Relaxed structures: Al2B3As3Sb2

Films of Al2B3As3Sb2 with (010) faces were cut to different thicknesses. Each has the bulk's composition, and bare surfaces. Indices refer to the conventional cell of the ordered crystal (Imm2). The in-plane lattice was held at the bulk's, and all atoms relaxed.

Al2B3As3Sb2 (Imm2), relaxed in PBEsol:
{"group": "Imm2", "cell": {"a": 3.561, "b": 3.77, "c": 27.896}, "sites": [["Al", "2b", 0, 0.5, 0.4379], ["Al", "2b", 0, 0.5, 0.6481], ["As", "2a", 0, 0, 0.3843], ["As", "2a", 0, 0, 0.5943], ["As", "2a", 0, 0, 0.8039], ["B", "2b", 0, 0.5, 0.0528], ["B", "2b", 0, 0.5, 0.2625], ["B", "2b", 0, 0.5, 0.8428], ["Sb", "2a", 0, 0, 0.0065], ["Sb", "2a", 0, 0, 0.2168]]}

Al2B3As3Sb2 (Imm2), relaxed in r2SCAN+D3(BJ):
{"group": "Imm2", "cell": {"a": 3.687, "b": 3.74, "c": 27.434}, "sites": [["Al", "2b", 0, 0.5, 0.4402], ["Al", "2b", 0, 0.5, 0.6494], ["As", "2a", 0, 0, 0.3853], ["As", "2a", 0, 0, 0.5944], ["As", "2a", 0, 0, 0.8029], ["B", "2b", 0, 0.5, 0.0526], ["B", "2b", 0, 0.5, 0.2616], ["B", "2b", 0, 0.5, 0.8438], ["Sb", "2a", 0, 0, 0.0053], ["Sb", "2a", 0, 0, 0.2145]]}

The (010) surface of Al2B3As3Sb2 (Imm2), 3.7 Å film, relaxed in r2SCAN:
20
Lattice="27.5384 0 0 0 3.7067 0 0 0 14.8698" pbc="T T F"
As 1.611 1.853 5.719
Sb 15.025 1.853 5.679
Sb 18.876 1.853 6.3
B 1 0 6.872
Al 16.857 0 7.029
As 24.814 1.853 7.029
B 20.949 1.853 7.131
B 23.881 0 7.247
As 21.887 0 7.31
Al 27.216 1.853 7.409
Al 13.446 0 7.461
As 8.118 1.853 7.56
B 10.111 1.853 7.623
B 7.18 0 7.739
As 11.045 0 7.841
Al 3.088 1.853 7.841
B 14.769 1.853 7.998
Sb 5.107 0 8.57
Sb 1.256 0 9.191
As 15.38 0 9.15

The (010) surface of Al2B3As3Sb2 (Imm2), 3.7 Å film, relaxed in PBEsol:
20
Lattice="27.8855 0 0 0 3.5602 0 0 0 14.8698" pbc="T T F"
As 1.526 1.78 5.653
Sb 15.238 1.78 5.701
Sb 19.13 1.78 6.383
B 1.051 0 6.829
Al 17.034 0 7.135
As 25.143 1.78 7.093
B 21.222 1.78 7.192
As 22.184 0 7.318
B 24.185 0 7.298
Al 13.628 0 7.393
Al 27.571 1.78 7.477
As 8.241 1.78 7.552
B 10.243 1.78 7.572
B 7.279 0 7.678
Al 3.091 1.78 7.735
As 11.2 0 7.777
B 14.994 1.78 8.041
Sb 5.188 0 8.487
Sb 1.295 0 9.168
As 15.469 0 9.217

The (010) surface of Al2B3As3Sb2 (Imm2), 3.7 Å film, relaxed in r2SCAN+D3(BJ):
20
Lattice="27.4332 0 0 0 3.6873 0 0 0 14.8698" pbc="T T F"
As 1.613 1.843 5.715
Sb 14.953 1.843 5.678
Sb 18.799 1.843 6.286
B 1.008 0 6.864
Al 16.786 0 7.028
As 24.725 1.843 7.026
B 20.864 1.843 7.13
B 23.792 0 7.248
As 21.8 0 7.316
Al 27.119 1.843 7.415
Al 13.402 0 7.454
As 8.083 1.843 7.554
B 10.075 1.843 7.622
B 7.147 0 7.74
As 11.008 0 7.843
Al 3.069 1.843 7.842
B 14.725 1.843 8.006
Sb 5.083 0 8.584
Sb 1.236 0 9.192
As 15.329 0 9.155

The (010) surface of Al2B3As3Sb2 (Imm2), 5.6 Å film, relaxed in r2SCAN:
30
Lattice="27.5384 0 0 0 3.7067 0 0 0 16.7397" pbc="T T F"
As 2.256 1.853 6.18
Sb 14.297 1.853 6.195
Sb 19.921 1.853 6.165
As 24.201 1.853 6.207
As 8.257 1.853 6.829
B 1.407 3.706 6.849
Al 12.571 3.706 6.811
Al 18.219 3.706 6.793
B 23.402 3.706 6.945
B 7.427 3.706 7.528
Al 3.374 1.853 8.37
B 9.644 1.853 8.37
B 15.215 1.853 8.37
B 20.806 1.853 8.37
Al 25.328 1.853 8.37
Sb 5.323 3.706 8.37
As 10.721 3.706 8.37
As 16.367 3.706 8.37
As 21.955 3.706 8.37
Sb 27.315 3.706 8.37
B 7.427 3.706 9.211
B 23.402 3.706 9.794
As 8.257 1.853 9.911
B 1.407 3.706 9.89
Al 12.571 3.706 9.928
Al 18.219 3.706 9.947
Sb 14.297 1.853 10.545
As 24.201 1.853 10.533
As 2.256 1.853 10.56
Sb 19.921 1.853 10.575

The (010) surface of Al2B3As3Sb2 (Imm2), 5.6 Å film, relaxed in PBEsol:
30
Lattice="27.8855 0 0 0 3.5602 0 0 0 16.7397" pbc="T T F"
As 2.262 1.78 6.163
Sb 14.472 1.78 6.19
Sb 20.264 1.78 6.187
As 24.516 1.78 6.169
As 8.375 1.78 6.786
Al 12.694 3.56 6.834
B 1.437 3.56 6.886
Al 18.502 3.56 6.965
B 23.743 3.56 6.983
B 7.521 3.56 7.513
Al 3.322 1.78 8.37
B 9.734 1.78 8.37
B 15.304 1.78 8.37
B 21.125 1.78 8.37
Al 25.534 1.78 8.37
Sb 5.43 3.56 8.37
As 10.822 3.56 8.37
As 16.484 3.56 8.37
As 22.267 3.56 8.37
Sb 27.663 3.56 8.37
B 7.521 3.56 9.227
Al 18.502 3.56 9.775
B 23.743 3.56 9.757
B 1.437 3.56 9.854
Al 12.694 3.56 9.906
As 8.375 1.78 9.954
Sb 14.472 1.78 10.55
As 2.262 1.78 10.577
Sb 20.264 1.78 10.553
As 24.516 1.78 10.571

The (010) surface of Al2B3As3Sb2 (Imm2), 5.6 Å film, relaxed in r2SCAN+D3(BJ):
30
Lattice="27.4332 0 0 0 3.6873 0 0 0 16.7397" pbc="T T F"
As 2.245 1.843 6.175
Sb 14.252 1.843 6.189
Sb 19.851 1.843 6.16
As 24.105 1.843 6.203
As 8.237 1.843 6.812
B 1.395 3.687 6.847
Al 12.522 3.687 6.807
Al 18.147 3.687 6.791
B 23.308 3.687 6.945
B 7.411 3.687 7.526
Al 3.347 1.843 8.37
B 9.606 1.843 8.37
B 15.154 1.843 8.37
B 20.721 1.843 8.37
Al 25.216 1.843 8.37
Sb 5.308 3.687 8.37
As 10.685 3.687 8.37
As 16.306 3.687 8.37
As 21.866 3.687 8.37
Sb 27.205 3.687 8.37
B 7.411 3.687 9.213
B 23.308 3.687 9.794
As 8.237 1.843 9.928
B 1.395 3.687 9.892
Al 12.522 3.687 9.933
Al 18.147 3.687 9.949
As 24.105 1.843 10.537
As 2.245 1.843 10.564
Sb 14.252 1.843 10.551
Sb 19.851 1.843 10.58

The (010) surface of Al2B3As3Sb2 (Imm2), 7.5 Å film, relaxed in r2SCAN:
40
Lattice="27.5384 0 0 0 3.7067 0 0 0 18.6095" pbc="T T F"
Sb 14.151 1.783 5.876
As 2.297 2.158 6.126
As 8.179 1.714 6.336
Sb 20.099 1.878 6.448
As 24.258 1.965 6.511
Al 12.491 3.632 6.628
B 7.237 3.564 6.837
B 1.711 0.284 7.049
Al 18.394 0.013 7.132
B 23.525 0.112 7.318
B 9.423 1.733 8.026
B 15.085 1.786 8.031
Al 3.562 1.622 8.142
As 10.566 3.585 8.057
As 16.242 3.663 8.232
Sb 5.555 3.515 8.273
Al 25.702 1.998 8.468
Sb 0.084 0.147 8.626
B 20.95 1.96 8.65
As 22.102 0.108 8.784
As 8.333 1.744 9.826
Sb 13.854 1.705 9.983
B 7.181 3.599 9.959
Al 11.933 3.561 10.142
Sb 19.324 2.044 10.337
As 2.473 1.896 10.377
Al 17.332 0.23 10.468
B 1.316 0.066 10.578
B 23.192 0.119 10.584
As 24.335 1.974 10.552
B 9.756 1.74 11.292
Al 4.625 1.84 11.477
B 15.48 1.568 11.56
B 21.006 1.996 11.772
Al 26.261 1.927 11.981
As 10.489 3.594 12.099
Sb 6.33 3.681 12.161
As 21.948 0.139 12.273
As 16.066 3.401 12.483
Sb 0.381 0.069 12.733

The (010) surface of Al2B3As3Sb2 (Imm2), 7.5 Å film, relaxed in PBEsol:
40
Lattice="27.8855 0 0 0 3.5602 0 0 0 18.6095" pbc="T T F"
Sb 14.305 1.829 5.581
Sb 20.611 1.619 6.414
As 7.969 1.697 6.397
As 2.128 2.14 6.376
As 24.752 1.645 6.586
Al 12.759 0.063 6.701
B 7.103 3.468 7.009
B 1.612 0.333 7.389
Al 18.894 3.382 7.456
B 24.09 3.441 7.499
B 15.328 1.681 7.658
As 10.613 3.552 7.818
B 9.471 1.779 7.867
As 16.469 3.463 7.9
Al 3.353 1.563 8.416
B 21.419 1.702 8.594
Sb 5.568 3.478 8.606
Al 25.871 2.072 8.705
As 22.541 3.49 8.852
Sb 0.056 0.252 9.056
Sb 13.999 1.527 9.554
As 8.598 1.849 9.757
Al 11.928 3.267 9.904
B 7.476 0.077 10.016
Sb 19.511 1.861 10.004
Al 17.295 0.216 10.193
B 23.414 0 10.742
As 2.526 1.876 10.709
As 24.556 1.787 10.792
B 1.386 0.099 10.952
B 10.148 1.899 11.111
B 15.555 1.446 11.221
Al 4.951 1.957 11.153
B 21.046 1.871 11.601
Al 26.702 1.716 11.909
As 10.809 0.134 12.023
As 21.912 0.082 12.212
Sb 6.668 0.16 12.196
As 16.071 3.2 12.233
Sb 0.362 3.51 13.029

The (010) surface of Al2B3As3Sb2 (Imm2), 7.5 Å film, relaxed in r2SCAN+D3(BJ):
40
Lattice="27.4332 0 0 0 3.6873 0 0 0 18.6095" pbc="T T F"
Sb 14.109 1.779 5.873
As 2.28 2.144 6.122
As 8.147 1.706 6.332
Sb 20.037 1.865 6.444
As 24.159 1.952 6.499
Al 12.449 3.618 6.636
B 7.206 3.546 6.835
Al 18.33 0.009 7.14
B 1.702 0.279 7.052
B 23.439 0.109 7.319
B 9.387 1.726 8.024
B 15.028 1.777 8.033
Al 3.54 1.617 8.138
As 10.528 3.568 8.063
As 16.181 3.641 8.239
Sb 5.532 3.499 8.277
Al 25.592 1.984 8.459
Sb 0.079 0.143 8.628
B 20.872 1.947 8.65
As 22.02 0.105 8.787
As 8.303 1.737 9.822
Sb 13.796 1.7 9.981
B 7.155 3.583 9.959
Al 11.875 3.546 10.151
Sb 19.248 2.031 10.333
As 2.465 1.889 10.371
Al 17.257 0.226 10.472
As 24.244 1.962 10.546
B 1.312 0.065 10.576
B 23.103 0.117 10.585
B 9.722 1.733 11.291
Al 4.613 1.833 11.47
B 15.419 1.563 11.558
B 20.922 1.984 11.775
Al 26.165 1.911 11.974
As 10.442 3.578 12.11
Sb 6.32 3.665 12.165
As 21.864 0.136 12.277
As 15.997 3.386 12.488
Sb 0.392 0.064 12.737
